Relaxed structures: HfTa2ZrSi4

The amount of Nb in strained HfTa2ZrSi4 was varied, by putting it in place of one Ta atom (site 1 of 2) in cells of 32 and 16 atoms. In each cell the atoms and the lattice normal to the strained plane relaxed.

HfTa2ZrSi4 (Pmm2), under +2% of biaxial strain in the (001) plane ({10-10} on the underlying hexagonal axes), relaxed in PBE (Quantum ESPRESSO):
{"group": "Pmm2", "cell": {"a": 3.107, "b": 8.723, "c": 5.118}, "sites": [["Hf", "1c", 0.5, 0, 0.4712], ["Si", "2g", 0, 0.2597, 0.6288], ["Si", "2h", 0.5, 0.2601, 0.1324], ["Ta", "1b", 0, 0.5, 0.9701], ["Ta", "1d", 0.5, 0.5, 0.471], ["Zr", "1a", 0, 0, 0.9713]]}

HfTa2ZrSi4 (Pmm2), under +2% of biaxial strain in the (001) plane ({10-10} on the underlying hexagonal axes), relaxed in rSCAN (GPAW):
{"group": "Pmm2", "cell": {"a": 3.107, "b": 8.723, "c": 5.082}, "sites": [["Hf", "1c", 0.5, 0, 0.4712], ["Si", "2g", 0, 0.2601, 0.628], ["Si", "2h", 0.5, 0.2608, 0.133], ["Ta", "1b", 0, 0.5, 0.9701], ["Ta", "1d", 0.5, 0.5, 0.4713], ["Zr", "1a", 0, 0, 0.9714]]}

HfTa2ZrSi4 (Pmm2), under +2% of biaxial strain in the (001) plane ({10-10} on the underlying hexagonal axes), relaxed in rev-vdW-DF2 (CP2K):
{"group": "Pmm2", "cell": {"a": 3.107, "b": 8.723, "c": 5.11}, "sites": [["Hf", "1c", 0.5, 0, 0.4715], ["Si", "2g", 0, 0.2599, 0.6279], ["Si", "2h", 0.5, 0.2606, 0.1327], ["Ta", "1b", 0, 0.5, 0.9701], ["Ta", "1d", 0.5, 0.5, 0.4715], ["Zr", "1a", 0, 0, 0.9717]]}

Nb substituting for Ta (site 1 of 2) in HfTa2ZrSi4 (Pmm2), under +2% of biaxial strain in the (001) plane ({10-10} on the underlying hexagonal axes), 12.5% Nb, relaxed in PBE (Quantum ESPRESSO):
{"group": "Amm2", "cell": {"a": 8.723, "b": 12.428, "c": 10.23}, "sites": [["Hf", "4d", 0, 0.125, 0.2647], ["Hf", "4d", 0, 0.1252, 0.7647], ["Nb", "2b", 0.5, 0, 0.0161], ["Si", "4c", 0.2596, 0, 0.6869], ["Si", "4c", 0.2598, 0, 0.1861], ["Si", "8f", 0.2598, 0.1245, 0.4335], ["Si", "8f", 0.2598, 0.2497, 0.1841], ["Si", "8f", 0.2605, 0.1246, 0.9335], ["Ta", "2b", 0.5, 0, 0.5161], ["Ta", "4e", 0.5, 0.1251, 0.2651], ["Ta", "4e", 0.5, 0.1254, 0.7646], ["Ta", "4e", 0.5, 0.2495, 0.5144], ["Zr", "2a", 0, 0, 0.0146], ["Zr", "2a", 0, 0, 0.5149], ["Zr", "4d", 0, 0.2499, 0.0144]]}

Nb substituting for Ta (site 1 of 2) in HfTa2ZrSi4 (Pmm2), under +2% of biaxial strain in the (001) plane ({10-10} on the underlying hexagonal axes), 12.5% Nb, relaxed in rev-vdW-DF2 (CP2K):
{"group": "Amm2", "cell": {"a": 8.723, "b": 12.428, "c": 10.224}, "sites": [["Hf", "4d", 0, 0.125, 0.2647], ["Hf", "4d", 0, 0.1251, 0.7646], ["Nb", "2b", 0.5, 0, 0.0159], ["Si", "4c", 0.2598, 0, 0.1873], ["Si", "4c", 0.2599, 0, 0.6874], ["Si", "8f", 0.26, 0.2497, 0.1844], ["Si", "8f", 0.2603, 0.1245, 0.4335], ["Si", "8f", 0.2608, 0.125, 0.9332], ["Ta", "2b", 0.5, 0, 0.516], ["Ta", "4e", 0.5, 0.1251, 0.2648], ["Ta", "4e", 0.5, 0.1255, 0.7641], ["Ta", "4e", 0.5, 0.2495, 0.514], ["Zr", "2a", 0, 0, 0.0146], ["Zr", "2a", 0, 0, 0.5148], ["Zr", "4d", 0, 0.2499, 0.0144]]}

Nb substituting for Ta (site 1 of 2) in HfTa2ZrSi4 (Pmm2), under +2% of biaxial strain in the (001) plane ({10-10} on the underlying hexagonal axes), 25% Nb, relaxed in PBE (Quantum ESPRESSO):
16
Lattice="-3.107 0 -5.1091 3.107 0 -5.1091 0 -8.7225 0" pbc="T T T"
Si 0 -6.458 -7.009
Si 0 -2.264 -7.009
Ta 0 -4.361 -5.253
Zr 0 0 -5.256
Si -1.552 -6.456 -4.434
Si 1.552 -6.456 -4.434
Si -1.552 -2.266 -4.434
Si 1.552 -2.266 -4.434
Ta -1.552 -4.361 -2.699
Ta 1.552 -4.361 -2.699
Hf -1.554 0 -2.702
Hf 1.554 0 -2.702
Si 0 -6.461 -1.899
Si 0 -2.261 -1.899
Nb 0 -4.361 -0.15
Zr 0 0 -0.145

Nb substituting for Ta (site 1 of 2) in HfTa2ZrSi4 (Pmm2), under +2% of biaxial strain in the (001) plane ({10-10} on the underlying hexagonal axes), 25% Nb, relaxed in rSCAN (GPAW):
16
Lattice="-3.107 0 -5.0693 3.107 0 -5.0693 0 -8.7225 0" pbc="T T T"
Si 0 -6.455 -6.963
Si 0 -2.268 -6.963
Ta 0 -4.361 -5.21
Zr 0 0 -5.215
Si -1.549 -6.452 -4.397
Si 1.549 -6.452 -4.397
Si -1.549 -2.271 -4.397
Si 1.549 -2.271 -4.397
Ta -1.552 -4.361 -2.674
Ta 1.552 -4.361 -2.674
Hf -1.554 0 -2.679
Hf 1.554 0 -2.679
Si 0 -6.459 -1.89
Si 0 -2.264 -1.89
Nb 0 -4.361 -0.147
Zr 0 0 -0.144

Nb substituting for Ta (site 1 of 2) in HfTa2ZrSi4 (Pmm2), under +2% of biaxial strain in the (001) plane ({10-10} on the underlying hexagonal axes), 25% Nb, relaxed in rev-vdW-DF2 (CP2K):
16
Lattice="-3.107 0 -5.1101 3.107 0 -5.1101 0 -8.7225 0" pbc="T T T"
Si 0 -6.455 -7.016
Si 0 -2.267 -7.016
Ta 0 -4.361 -5.253
Zr 0 0 -5.257
Si -1.548 -6.452 -4.431
Si 1.548 -6.452 -4.431
Si -1.548 -2.27 -4.431
Si 1.548 -2.27 -4.431
Ta -1.552 -4.361 -2.697
Ta 1.552 -4.361 -2.697
Hf -1.554 0 -2.701
Hf 1.554 0 -2.701
Si 0 -6.46 -1.908
Si 0 -2.262 -1.908
Nb 0 -4.361 -0.15
Zr 0 0 -0.145
